Relaxed structures: YAg

In YAg, a fraction x of the Y atoms was replaced by Sc. Every composition used one cell of 8 atoms with 4 of these sites, and the atoms and the lattice relaxed.

YAg (Pm-3m), relaxed in PBEsol (VASP):
{"group": "Pm-3m", "cell": {"a": 3.581}, "sites": [["Ag", "1a", 0, 0, 0], ["Y", "1b", 0.5, 0.5, 0.5]]}

YScAg2 (P4/mmm), relaxed in PBEsol (VASP):
{"group": "P4/mmm", "cell": {"a": 4.926, "c": 3.495}, "sites": [["Ag", "2f", 0, 0.5, 0], ["Sc", "1d", 0.5, 0.5, 0.5], ["Y", "1b", 0, 0, 0.5]]}
